Relaxed structures: CoZn5O6

Biaxial strain was applied to CoZn5O6 in the (0001) plane. Positive strain is tensile. The atoms and the rest of the lattice relaxed, so that the only stress is the imposed one.

CoZn5O6 (P3m1), spin-polarized, relaxed in PBEsol (VASP):
{"group": "P3m1", "cell": {"a": 3.223, "c": 15.695}, "sites": [["Co", "1a", 0, 0, 0.1669], ["O", "1a", 0, 0, 0.2909], ["O", "1a", 0, 0, 0.626], ["O", "1a", 0, 0, 0.9609], ["O", "1c", "2/3", "1/3", 0.1281], ["O", "1c", "2/3", "1/3", 0.4583], ["O", "1c", "2/3", "1/3", 0.7935], ["Zn", "1a", 0, 0, 0.5001], ["Zn", "1a", 0, 0, 0.8343], ["Zn", "1c", "2/3", "1/3", 0.0015], ["Zn", "1c", "2/3", "1/3", 0.3327], ["Zn", "1c", "2/3", "1/3", 0.6673]]}

CoZn5O6 (P3m1), -1% biaxial strain in the (0001) plane, spin-polarized, relaxed in PBEsol (VASP):
{"group": "P3m1", "cell": {"a": 3.19, "c": 15.851}, "sites": [["Co", "1a", 0, 0, 0.1677], ["O", "1a", 0, 0, 0.2902], ["O", "1a", 0, 0, 0.6251], ["O", "1a", 0, 0, 0.96], ["O", "1c", "2/3", "1/3", 0.1273], ["O", "1c", "2/3", "1/3", 0.4575], ["O", "1c", "2/3", "1/3", 0.7926], ["Zn", "1a", 0, 0, 0.501], ["Zn", "1a", 0, 0, 0.8352], ["Zn", "1c", "2/3", "1/3", 0.0023], ["Zn", "1c", "2/3", "1/3", 0.3336], ["Zn", "1c", "2/3", "1/3", 0.6681]]}

CoZn5O6 (P3m1), +1% biaxial strain in the (0001) plane, spin-polarized, relaxed in PBEsol (VASP):
{"group": "P3m1", "cell": {"a": 3.255, "c": 15.533}, "sites": [["Co", "1a", 0, 0, 0.1661], ["O", "1a", 0, 0, 0.2917], ["O", "1a", 0, 0, 0.6269], ["O", "1a", 0, 0, 0.9618], ["O", "1c", "2/3", "1/3", 0.129], ["O", "1c", "2/3", "1/3", 0.4591], ["O", "1c", "2/3", "1/3", 0.7944], ["Zn", "1a", 0, 0, 0.4993], ["Zn", "1a", 0, 0, 0.8335], ["Zn", "1c", "2/3", "1/3", 0.0006], ["Zn", "1c", "2/3", "1/3", 0.3318], ["Zn", "1c", "2/3", "1/3", 0.6665]]}

CoZn5O6 (P3m1), +2% biaxial strain in the (0001) plane, spin-polarized, relaxed in PBEsol (VASP):
{"group": "P3m1", "cell": {"a": 3.287, "c": 15.366}, "sites": [["Co", "1a", 0, 0, 0.1651], ["O", "1a", 0, 0, 0.2924], ["O", "1a", 0, 0, 0.6278], ["O", "1a", 0, 0, 0.9628], ["O", "1c", "2/3", "1/3", 0.1299], ["O", "1c", "2/3", "1/3", 0.4599], ["O", "1c", "2/3", "1/3", 0.7954], ["Zn", "1a", 0, 0, 0.4984], ["Zn", "1a", 0, 0, 0.8327], ["Zn", "1c", "2/3", "1/3", 0.3307], ["Zn", "1c", "2/3", "1/3", 0.6657], ["Zn", "1c", "2/3", "1/3", 0.9998]]}

CoZn5O6 (P3m1), +2% biaxial strain in the (0001) plane, other dimensions held, spin-polarized, relaxed in PBEsol (VASP):
{"group": "P3m1", "cell": {"a": 3.287, "c": 15.695}, "sites": [["Co", "1a", 0, 0, 0.1663], ["O", "1a", 0, 0, 0.2915], ["O", "1a", 0, 0, 0.6268], ["O", "1a", 0, 0, 0.9617], ["O", "1c", "2/3", "1/3", 0.1289], ["O", "1c", "2/3", "1/3", 0.459], ["O", "1c", "2/3", "1/3", 0.7943], ["Zn", "1a", 0, 0, 0.4994], ["Zn", "1a", 0, 0, 0.8335], ["Zn", "1c", "2/3", "1/3", 0.0005], ["Zn", "1c", "2/3", "1/3", 0.332], ["Zn", "1c", "2/3", "1/3", 0.6666]]}
